Relaxed structures: In4PAs2Sb

In In4PAs2Sb, every In atom was replaced by Al or Ga. Each began in the structure of In4PAs2Sb, and the atoms and the lattice relaxed within its symmetry.

Al4PAs2Sb (Cm), relaxed in PBEsol (Quantum ESPRESSO):
{"group": "Cm", "cell": {"a": 13.464, "b": 4.062, "c": 7.031, "beta": 100.05}, "sites": [["Al", "2a", 0.0131, 0, 0.0123], ["Al", "2a", 0.2427, 0.5, 0.2627], ["Al", "2a", 0.2452, 0, 0.7313], ["Al", "2a", 0.4988, 0, 0.4935], ["As", "2a", 0.0599, 0, 0.6827], ["As", "2a", 0.3119, 0, 0.4322], ["P", "2a", 0.0638, 0.5, 0.1938], ["Sb", "2a", 0.3146, 0.5, 0.9414]]}

Ga4PAs2Sb (Cm), held on the lattice of In4PAs2Sb, relaxed in PBEsol (Quantum ESPRESSO):
{"group": "Cm", "cell": {"a": 14.403, "b": 4.342, "c": 7.521, "beta": 100.06}, "sites": [["As", "2a", 0.0628, 0, 0.6834], ["As", "2a", 0.3102, 0, 0.4344], ["Ga", "2a", 0.0003, 0.5, 0.4936], ["Ga", "2a", 0.0102, 0, 0.0117], ["Ga", "2a", 0.2424, 0.5, 0.2608], ["Ga", "2a", 0.2466, 0, 0.7332], ["P", "2a", 0.0653, 0.5, 0.1941], ["Sb", "2a", 0.3121, 0.5, 0.9388]]}
